Relaxed structures: Cu3Mo13

In Cu3Mo13, every Mo atom was replaced by Ta or W. Each began in the structure of Cu3Mo13, and the atoms and the lattice relaxed within its symmetry.

Cu3Mo13 (Amm2), relaxed in r2SCAN+SOC:
{"group": "Amm2", "cell": {"a": 6.309, "b": 8.776, "c": 8.689}, "sites": [["Cu", "2a", 0, 0, 0.9821], ["Cu", "4c", 0.2456, 0, 0.7504], ["Mo", "2a", 0, 0, 0.4959], ["Mo", "2b", 0.5, 0, 0.4962], ["Mo", "2b", 0.5, 0, 0.9983], ["Mo", "4c", 0.2483, 0, 0.2464], ["Mo", "4d", 0, 0.2466, 0.2469], ["Mo", "4e", 0.5, 0.2475, 0.7463], ["Mo", "8f", 0.2513, 0.249, 0.4974]]}

Cu3Mo13 (Amm2), relaxed in HISS:
{"group": "Amm2", "cell": {"a": 6.268, "b": 8.75, "c": 8.638}, "sites": [["Cu", "2a", 0, 0, 0.9851], ["Cu", "4c", 0.245, 0, 0.7494], ["Mo", "2a", 0, 0, 0.4956], ["Mo", "2b", 0.5, 0, 0.4953], ["Mo", "2b", 0.5, 0, 0.9987], ["Mo", "4c", 0.2489, 0, 0.2471], ["Mo", "4d", 0, 0.2444, 0.2468], ["Mo", "4e", 0.5, 0.2482, 0.7452], ["Mo", "8f", 0.252, 0.2481, 0.4976]]}

Cu3Ta13 (Amm2), relaxed in PBEsol:
{"group": "Amm2", "cell": {"a": 6.564, "b": 9.045, "c": 8.988}, "sites": [["Cu", "2a", 0, 0, 0.9884], ["Cu", "4c", 0.2446, 0, 0.7501], ["Ta", "2a", 0, 0, 0.4925], ["Ta", "2b", 0.5, 0, 0.5083], ["Ta", "2b", 0.5, 0, 0.9912], ["Ta", "4c", 0.2477, 0, 0.2435], ["Ta", "4d", 0, 0.2417, 0.7491], ["Ta", "4e", 0.5, 0.2491, 0.2473], ["Ta", "8f", 0.2488, 0.2486, 0.9954]]}

Cu3Ta13 (Amm2), relaxed in r2SCAN+SOC:
{"group": "Amm2", "cell": {"a": 6.615, "b": 9.096, "c": 9.031}, "sites": [["Cu", "2a", 0, 0, 0.9893], ["Cu", "4c", 0.2439, 0, 0.7499], ["Ta", "2a", 0, 0, 0.4926], ["Ta", "2b", 0.5, 0, 0.5091], ["Ta", "2b", 0.5, 0, 0.9896], ["Ta", "4c", 0.2477, 0, 0.2435], ["Ta", "4d", 0, 0.2409, 0.7492], ["Ta", "4e", 0.5, 0.2498, 0.2467], ["Ta", "8f", 0.2482, 0.2484, 0.9957]]}

Cu3Ta13 (Amm2), relaxed in HISS:
{"group": "Amm2", "cell": {"a": 6.628, "b": 9.142, "c": 9.023}, "sites": [["Cu", "2a", 0, 0, 0.9904], ["Cu", "4c", 0.2453, 0, 0.7499], ["Ta", "2a", 0, 0, 0.4916], ["Ta", "2b", 0.5, 0, 0.5085], ["Ta", "2b", 0.5, 0, 0.9887], ["Ta", "4c", 0.2486, 0, 0.2444], ["Ta", "4d", 0, 0.2406, 0.7503], ["Ta", "4e", 0.5, 0.2484, 0.2446], ["Ta", "8f", 0.2484, 0.2494, 0.9961]]}

Cu3Ta13 (Amm2), relaxed in HSE06:
{"group": "Amm2", "cell": {"a": 6.591, "b": 9.18, "c": 9.056}, "sites": [["Cu", "2a", 0, 0, 0.9892], ["Cu", "4c", 0.2486, 0, 0.75], ["Ta", "2a", 0, 0, 0.4911], ["Ta", "2b", 0.5, 0, 0.5063], ["Ta", "2b", 0.5, 0, 0.9922], ["Ta", "4c", 0.2485, 0, 0.2445], ["Ta", "4d", 0, 0.2411, 0.7497], ["Ta", "4e", 0.5, 0.2466, 0.2459], ["Ta", "8f", 0.2494, 0.2495, 0.9957]]}

Cu3W13 (Amm2), relaxed in PBEsol:
{"group": "Amm2", "cell": {"a": 6.302, "b": 8.749, "c": 8.751}, "sites": [["Cu", "2a", 0, 0, 0.9803], ["Cu", "4c", 0.2482, 0, 0.7495], ["W", "2a", 0, 0, 0.4998], ["W", "2b", 0.5, 0, 0.4991], ["W", "2b", 0.5, 0, 0.9961], ["W", "4c", 0.2471, 0, 0.2444], ["W", "4d", 0, 0.2491, 0.2483], ["W", "4e", 0.5, 0.247, 0.748], ["W", "8f", 0.2495, 0.2498, 0.4966]]}

Cu3W13 (Amm2), relaxed in r2SCAN+SOC:
{"group": "Amm2", "cell": {"a": 6.328, "b": 8.788, "c": 8.803}, "sites": [["Cu", "2a", 0, 0, 0.9813], ["Cu", "4c", 0.2476, 0, 0.7494], ["W", "2a", 0, 0, 0.5001], ["W", "2b", 0.5, 0, 0.4993], ["W", "2b", 0.5, 0, 0.9956], ["W", "4c", 0.2475, 0, 0.2439], ["W", "4d", 0, 0.2491, 0.2481], ["W", "4e", 0.5, 0.2466, 0.7482], ["W", "8f", 0.2496, 0.2497, 0.4966]]}

Cu3W13 (Amm2), relaxed in HISS:
{"group": "Amm2", "cell": {"a": 6.288, "b": 8.759, "c": 8.81}, "sites": [["Cu", "2a", 0, 0, 0.9824], ["Cu", "4c", 0.2471, 0, 0.7487], ["W", "2a", 0, 0, 0.5019], ["W", "2b", 0.5, 0, 0.4999], ["W", "2b", 0.5, 0, 0.9959], ["W", "4c", 0.2477, 0, 0.2433], ["W", "4d", 0, 0.2468, 0.2482], ["W", "4e", 0.5, 0.2468, 0.7487], ["W", "8f", 0.2494, 0.2489, 0.496]]}

Cu3W13 (Amm2), relaxed in HSE06:
{"group": "Amm2", "cell": {"a": 6.308, "b": 8.791, "c": 8.809}, "sites": [["Cu", "2a", 0, 0, 0.9819], ["Cu", "4c", 0.2472, 0, 0.749], ["W", "2a", 0, 0, 0.5011], ["W", "2b", 0.5, 0, 0.4993], ["W", "2b", 0.5, 0, 0.9964], ["W", "4c", 0.2478, 0, 0.2441], ["W", "4d", 0, 0.2467, 0.2484], ["W", "4e", 0.5, 0.2469, 0.7478], ["W", "8f", 0.2495, 0.2491, 0.4962]]}

Cu3Ta13 (Amm2), held on the lattice of Cu3Mo13, relaxed in r2SCAN:
{"group": "Amm2", "cell": {"a": 6.309, "b": 8.776, "c": 8.688}, "sites": [["Cu", "2a", 0, 0, 0.9866], ["Cu", "4c", 0.2419, 0, 0.7514], ["Ta", "2a", 0, 0, 0.4947], ["Ta", "2b", 0.5, 0, 0.5103], ["Ta", "2b", 0.5, 0, 0.9888], ["Ta", "4c", 0.2465, 0, 0.2423], ["Ta", "4d", 0, 0.2404, 0.7487], ["Ta", "4e", 0.5, 0.2488, 0.7475], ["Ta", "8f", 0.2478, 0.2474, 0.9954]]}

Cu3Ta13 (Amm2), held on the lattice of Cu3Mo13, relaxed in PBEsol:
{"group": "Amm2", "cell": {"a": 6.27, "b": 8.72, "c": 8.63}, "sites": [["Cu", "2a", 0, 0, 0.9861], ["Cu", "4c", 0.2423, 0, 0.7515], ["Ta", "2a", 0, 0, 0.4951], ["Ta", "2b", 0.5, 0, 0.5099], ["Ta", "2b", 0.5, 0, 0.9896], ["Ta", "4c", 0.2463, 0, 0.2423], ["Ta", "4d", 0, 0.241, 0.7486], ["Ta", "4e", 0.5, 0.2489, 0.7478], ["Ta", "8f", 0.2481, 0.2475, 0.9953]]}

Cu3Ta13 (Amm2), held on the lattice of Cu3Mo13, relaxed in r2SCAN+SOC:
{"group": "Amm2", "cell": {"a": 6.309, "b": 8.776, "c": 8.69}, "sites": [["Cu", "2a", 0, 0, 0.9866], ["Cu", "4c", 0.2422, 0, 0.7513], ["Ta", "2a", 0, 0, 0.4949], ["Ta", "2b", 0.5, 0, 0.5104], ["Ta", "2b", 0.5, 0, 0.9886], ["Ta", "4c", 0.2463, 0, 0.2423], ["Ta", "4d", 0, 0.24, 0.7487], ["Ta", "4e", 0.5, 0.2487, 0.7474], ["Ta", "8f", 0.2477, 0.2473, 0.9955]]}

Cu3Ta13 (Amm2), held on the lattice of Cu3Mo13, relaxed in HISS:
{"group": "Amm2", "cell": {"a": 6.268, "b": 8.75, "c": 8.638}, "sites": [["Cu", "2a", 0, 0, 0.9875], ["Cu", "4c", 0.2428, 0, 0.7515], ["Ta", "2a", 0, 0, 0.4938], ["Ta", "2b", 0.5, 0, 0.5101], ["Ta", "2b", 0.5, 0, 0.9881], ["Ta", "4c", 0.2469, 0, 0.2427], ["Ta", "4d", 0, 0.2393, 0.749], ["Ta", "4e", 0.5, 0.2494, 0.7466], ["Ta", "8f", 0.2478, 0.2477, 0.9957]]}

Cu3Ta13 (Amm2), held on the lattice of Cu3Mo13, relaxed in HSE06:
{"group": "Amm2", "cell": {"a": 6.277, "b": 8.769, "c": 8.657}, "sites": [["Cu", "2a", 0, 0, 0.9868], ["Cu", "4c", 0.2427, 0, 0.7516], ["Ta", "2a", 0, 0, 0.4939], ["Ta", "2b", 0.5, 0, 0.5098], ["Ta", "2b", 0.5, 0, 0.9892], ["Ta", "4c", 0.2469, 0, 0.2426], ["Ta", "4d", 0, 0.2404, 0.7487], ["Ta", "4e", 0.5, 0.2497, 0.7472], ["Ta", "8f", 0.2482, 0.2478, 0.9955]]}
